Relaxed structures: Cu2ZnSiTe4

In Cu2ZnSiTe4, one Si atom in 5 was replaced by C, Ag or Pb. All runs used one cell of 40 atoms, in which the atoms and the lattice relaxed.

C substituting for Si in Cu2ZnSiTe4 (I-42m), 1 in 5, relaxed in r2SCAN:
{"group": "I-4", "cell": {"a": 13.293, "c": 11.764}, "sites": [["C", "2b", 0, 0, 0.5], ["Cu", "2c", 0, 0.5, 0.25], ["Cu", "2d", 0, 0.5, 0.75], ["Cu", "8g", 0.0977, 0.1959, 0.2587], ["Cu", "8g", 0.0977, 0.1951, 0.7405], ["Si", "8g", 0.0971, 0.7004, 0.0022], ["Te", "8g", 0.0432, 0.8696, 0.3845], ["Te", "8g", 0.0488, 0.3462, 0.1336], ["Te", "8g", 0.0513, 0.8451, 0.8697], ["Te", "8g", 0.0545, 0.3526, 0.6268], ["Te", "8g", 0.241, 0.7514, 0.1338], ["Zn", "2a", 0, 0, 0], ["Zn", "8g", 0.1018, 0.7055, 0.5002]]}

C substituting for Si in Cu2ZnSiTe4 (I-42m), 1 in 5, relaxed in PBEsol:
{"group": "I-4", "cell": {"a": 13.204, "c": 11.639}, "sites": [["C", "2b", 0, 0, 0.5], ["Cu", "2c", 0, 0.5, 0.25], ["Cu", "2d", 0, 0.5, 0.75], ["Cu", "8g", 0.0974, 0.1951, 0.74], ["Cu", "8g", 0.0978, 0.1958, 0.2592], ["Si", "8g", 0.0969, 0.7004, 0.0024], ["Te", "8g", 0.0432, 0.8695, 0.3843], ["Te", "8g", 0.0499, 0.3462, 0.1353], ["Te", "8g", 0.0511, 0.8458, 0.8683], ["Te", "8g", 0.0535, 0.3523, 0.6276], ["Te", "8g", 0.2414, 0.7521, 0.1353], ["Zn", "2a", 0, 0, 0], ["Zn", "8g", 0.1023, 0.7055, 0.4999]]}

C substituting for Si in Cu2ZnSiTe4 (I-42m), 1 in 5, relaxed in r2SCAN+rVV10:
{"group": "I-4", "cell": {"a": 13.226, "c": 11.701}, "sites": [["C", "2b", 0, 0, 0.5], ["Cu", "2c", 0, 0.5, 0.25], ["Cu", "2d", 0, 0.5, 0.75], ["Cu", "8g", 0.0976, 0.1951, 0.7402], ["Cu", "8g", 0.0977, 0.1959, 0.2589], ["Si", "8g", 0.097, 0.7003, 0.0023], ["Te", "8g", 0.0432, 0.8694, 0.3845], ["Te", "8g", 0.0493, 0.3462, 0.134], ["Te", "8g", 0.0512, 0.8453, 0.8694], ["Te", "8g", 0.054, 0.3525, 0.6268], ["Te", "8g", 0.2411, 0.7518, 0.1342], ["Zn", "2a", 0, 0, 0], ["Zn", "8g", 0.1021, 0.7055, 0.5001]]}

Ag substituting for Si in Cu2ZnSiTe4 (I-42m), 1 in 5, relaxed in r2SCAN:
{"group": "I-4", "cell": {"a": 13.411, "c": 11.887}, "sites": [["Ag", "2b", 0, 0, 0.5], ["Cu", "2c", 0, 0.5, 0.25], ["Cu", "2d", 0, 0.5, 0.75], ["Cu", "8g", 0.0978, 0.2029, 0.2484], ["Cu", "8g", 0.1043, 0.2007, 0.7538], ["Si", "8g", 0.1027, 0.7008, 0.9987], ["Te", "8g", 0.0427, 0.3495, 0.1269], ["Te", "8g", 0.0515, 0.8455, 0.8692], ["Te", "8g", 0.052, 0.8468, 0.3632], ["Te", "8g", 0.0554, 0.3506, 0.6309], ["Te", "8g", 0.246, 0.2498, 0.3734], ["Zn", "2a", 0, 0, 0], ["Zn", "8g", 0.0964, 0.7006, 0.4944]]}

Ag substituting for Si in Cu2ZnSiTe4 (I-42m), 1 in 5, relaxed in PBEsol:
{"group": "I-4", "cell": {"a": 13.296, "c": 11.785}, "sites": [["Ag", "2b", 0, 0, 0.5], ["Cu", "2c", 0, 0.5, 0.25], ["Cu", "2d", 0, 0.5, 0.75], ["Cu", "8g", 0.0976, 0.2026, 0.2469], ["Cu", "8g", 0.1043, 0.2013, 0.7553], ["Si", "8g", 0.1025, 0.7003, 0.999], ["Te", "8g", 0.0446, 0.3503, 0.1274], ["Te", "8g", 0.0511, 0.8461, 0.8683], ["Te", "8g", 0.0516, 0.8488, 0.3617], ["Te", "8g", 0.0543, 0.35, 0.6323], ["Te", "8g", 0.2455, 0.2487, 0.3722], ["Zn", "2a", 0, 0, 0], ["Zn", "8g", 0.096, 0.7023, 0.4945]]}

Ag substituting for Si in Cu2ZnSiTe4 (I-42m), 1 in 5, relaxed in r2SCAN+rVV10:
{"group": "I-4", "cell": {"a": 13.34, "c": 11.821}, "sites": [["Ag", "2b", 0, 0, 0.5], ["Cu", "2c", 0, 0.5, 0.25], ["Cu", "2d", 0, 0.5, 0.75], ["Cu", "8g", 0.098, 0.2028, 0.2481], ["Cu", "8g", 0.1042, 0.201, 0.7542], ["Si", "8g", 0.1028, 0.7008, 0.9987], ["Te", "8g", 0.0431, 0.3496, 0.127], ["Te", "8g", 0.0514, 0.8458, 0.8689], ["Te", "8g", 0.052, 0.8471, 0.3628], ["Te", "8g", 0.055, 0.3505, 0.6312], ["Te", "8g", 0.246, 0.2493, 0.3732], ["Zn", "2a", 0, 0, 0], ["Zn", "8g", 0.0962, 0.7007, 0.4945]]}

Pb substituting for Si in Cu2ZnSiTe4 (I-42m), 1 in 5, relaxed in r2SCAN:
{"group": "I-4", "cell": {"a": 13.446, "c": 12.001}, "sites": [["Cu", "2c", 0, 0.5, 0.25], ["Cu", "2d", 0, 0.5, 0.75], ["Cu", "8g", 0.1008, 0.2028, 0.244], ["Cu", "8g", 0.1025, 0.204, 0.757], ["Pb", "2b", 0, 0, 0.5], ["Si", "8g", 0.103, 0.7, 0.9988], ["Te", "8g", 0.0415, 0.3502, 0.126], ["Te", "8g", 0.0519, 0.8446, 0.8714], ["Te", "8g", 0.0543, 0.8392, 0.3539], ["Te", "8g", 0.0555, 0.3512, 0.6311], ["Te", "8g", 0.2456, 0.25, 0.3745], ["Zn", "2a", 0, 0, 0], ["Zn", "8g", 0.0971, 0.697, 0.4977]]}

Pb substituting for Si in Cu2ZnSiTe4 (I-42m), 1 in 5, relaxed in PBEsol:
{"group": "I-4", "cell": {"a": 13.364, "c": 11.881}, "sites": [["Cu", "2c", 0, 0.5, 0.25], ["Cu", "2d", 0, 0.5, 0.75], ["Cu", "8g", 0.1016, 0.2032, 0.2439], ["Cu", "8g", 0.1024, 0.204, 0.7574], ["Pb", "2b", 0, 0, 0.5], ["Si", "8g", 0.1029, 0.7002, 0.9989], ["Te", "8g", 0.0433, 0.3509, 0.1271], ["Te", "8g", 0.0515, 0.8461, 0.8697], ["Te", "8g", 0.0547, 0.837, 0.3519], ["Te", "8g", 0.0548, 0.3508, 0.6331], ["Te", "8g", 0.2462, 0.2484, 0.3733], ["Zn", "2a", 0, 0, 0], ["Zn", "8g", 0.0963, 0.6974, 0.4982]]}

Pb substituting for Si in Cu2ZnSiTe4 (I-42m), 1 in 5, relaxed in r2SCAN+rVV10:
{"group": "I-4", "cell": {"a": 13.374, "c": 11.941}, "sites": [["Cu", "2c", 0, 0.5, 0.25], ["Cu", "2d", 0, 0.5, 0.75], ["Cu", "8g", 0.1012, 0.203, 0.2439], ["Cu", "8g", 0.1024, 0.2042, 0.7573], ["Pb", "2b", 0, 0, 0.5], ["Si", "8g", 0.1031, 0.7001, 0.9989], ["Te", "8g", 0.0418, 0.3504, 0.1261], ["Te", "8g", 0.0518, 0.845, 0.8713], ["Te", "8g", 0.0543, 0.8392, 0.3535], ["Te", "8g", 0.0553, 0.3511, 0.6314], ["Te", "8g", 0.2457, 0.2495, 0.3744], ["Zn", "2a", 0, 0, 0], ["Zn", "8g", 0.0967, 0.6972, 0.4978]]}
